Crystal record: Ru4GeSi (P-6)

The starting structure is that of Pd2Si (P-62m), with Pd replaced by Ru and half of the Si replaced by Ge in one ordered arrangement.

Method
We optimised the atoms and lattice with plane-wave PBE in GPAW, keeping the symmetry. For comparison we relaxed it with the machine-learned potential PET-OMat-S.

Computing times, on virtual CPUs of a shared server
Method | k-points | One run
PBE (GPAW) | 6×6×4 | 3.4 min on 8 CPUs
PET-OMat-S | n/a | under 1 s on 1 CPU
One run is the wall time to compute the 18-atom cell from scratch, at fixed geometry with those k-points, plus any analysis of its bands, orbitals and charges, which differs between methods.

Structure
The crystal is hexagonal (P-6). Its primitive cell in fractional coordinates:
a, b, c = 6.186, 6.186, 7.679 Å; α, β, γ = 90°, 90°, 120°
Si 0.6667 0.3333 0.7508
Si 0 0 0
Si 0.6667 0.3333 0.2492
Ge 0.3333 0.6667 0.7447
Ge 0.3333 0.6667 0.2553
Ge 0 0 0.5
Ru 0.7457 0.7452 0.7544
Ru 0.2548 0.0005 0.7544
Ru 0.9995 0.2543 0.7544
Ru 0.4138 0.3936 0
Ru 0.6064 0.0202 0
Ru 0.9798 0.5862 0
Ru 0.7457 0.7452 0.2456
Ru 0.2548 0.0005 0.2456
Ru 0.9995 0.2543 0.2456
Ru 0.4246 0.3964 0.5
Ru 0.6036 0.0283 0.5
Ru 0.9717 0.5754 0.5

Properties
Method | Formation energy (eV/atom) | Volume per atom (Å³) | Bulk modulus (GPa)
PBE | −0.123 | 14.14 | n/a
PET-OMat-S | −0.110 | 14.14 | 220

It has no band gap in PBE.

Stability
At 0 K, PET-OMat-S finds no imaginary vibration in a supercell of 72 atoms.